Relaxed structures: Hg4ZnSe5

Films of Hg4ZnSe5 with (11-20) faces were cut to different thicknesses. Each has the bulk's composition, and bare surfaces. Indices refer to the conventional cell of the ordered crystal (R3m). On the cubic axes of the simpler crystal in which Zn and Hg aren't told apart, (11-20) is of the type {110}. The in-plane lattice was held at the bulk's, and all atoms relaxed.

The (11-20) surface of Hg4ZnSe5 (R3m), 4.3 Å film, relaxed in PBEsol (Quantum ESPRESSO):
20
Lattice="17.6685 0.0005 0 -1.0291 7.3128 0 0 0 15.1346" pbc="T T F"
Se 11.602 0.196 6.235
Se 14.766 3.173 6.23
Se 7.41 4.526 6.226
Se 0.282 6.175 6.261
Se 4.139 1.619 6.514
Hg 13.928 0.886 7.195
Hg 17.087 3.881 7.172
Hg 9.731 5.221 7.192
Zn 2.389 6.752 7.242
Hg 6.537 2.311 7.285
Hg 6.023 5.968 7.85
Hg 10.246 1.564 7.943
Zn 2.904 3.095 7.893
Hg 13.414 4.542 7.94
Hg 17.601 0.224 7.962
Se 3.624 5.275 8.62
Se 7.925 0.87 8.909
Se 0.796 2.518 8.874
Se 11.087 3.852 8.9
Se 14.252 6.829 8.905

The (11-20) surface of Hg4ZnSe5 (R3m), 6.4 Å film, relaxed in PBEsol (Quantum ESPRESSO):
30
Lattice="17.6685 0.0005 0 -1.0291 7.3128 0 0 0 17.2692" pbc="T T F"
Se 11.475 0.34 6.278
Se 14.609 3.305 6.268
Se 7.201 4.728 6.286
Se 0.246 6.296 6.293
Se 3.975 1.705 6.554
Hg 13.918 0.884 6.93
Hg 17.029 3.942 6.877
Hg 9.645 5.264 6.924
Hg 6.437 2.357 6.977
Zn 2.441 6.739 7.12
Se 7.929 0.952 8.635
Hg 10.639 1.217 8.635
Se 0.727 2.523 8.635
Zn 3.169 2.747 8.635
Se 11.076 3.884 8.635
Hg 13.784 4.166 8.635
Se 3.626 5.276 8.635
Hg 6.346 5.646 8.635
Se 14.32 6.821 8.635
Hg -0.652 7.176 8.635
Zn 2.441 6.739 10.149
Hg 13.918 0.884 10.339
Hg 6.437 2.357 10.292
Hg 9.645 5.264 10.346
Hg 17.029 3.942 10.392
Se 3.975 1.705 10.715
Se 11.475 0.34 10.991
Se 14.609 3.305 11.001
Se 7.201 4.728 10.983
Se 0.246 6.296 10.976

The (11-20) surface of Hg4ZnSe5 (R3m), 8.5 Å film, relaxed in PBEsol (Quantum ESPRESSO):
40
Lattice="17.6685 0.0005 0 -1.0291 7.3128 0 0 0 19.4038" pbc="T T F"
Se 11.52 0.27 6.189
Se 14.745 3.228 6.187
Se 7.276 4.639 6.225
Se 0.288 6.197 6.224
Se 4.001 1.703 6.63
Hg 13.879 0.925 7.071
Hg 17.103 3.89 7.078
Hg 9.642 5.275 7.094
Hg 6.442 2.373 7.195
Zn 2.371 6.769 7.253
Hg 0.093 0.014 8.22
Hg 10.412 1.467 8.198
Hg 13.58 4.408 8.173
Hg 6.16 5.84 8.245
Zn 3.136 2.812 8.601
Se 3.579 5.322 8.742
Se 11.046 3.949 8.819
Se 14.199 6.893 8.82
Se 7.881 0.989 8.853
Se 0.722 2.513 8.85
Se 11.561 0.293 10.585
Se 14.714 3.236 10.584
Se 7.367 4.645 10.551
Se 0.207 6.169 10.554
Se 4.094 1.665 10.661
Zn 2.621 6.468 10.803
Hg 14.095 0.752 11.231
Hg 6.674 2.183 11.159
Hg -0.422 3.67 11.184
Hg 9.898 5.124 11.206
Zn 2.885 3.113 12.15
Hg 5.927 6.029 12.208
Hg 17.618 0.234 12.325
Hg 10.157 1.619 12.31
Hg 13.364 4.582 12.333
Se 3.486 5.36 12.774
Se 7.791 0.983 13.179
Se 0.802 2.541 13.18
Se 11.005 3.927 13.214
Se 14.23 6.884 13.217
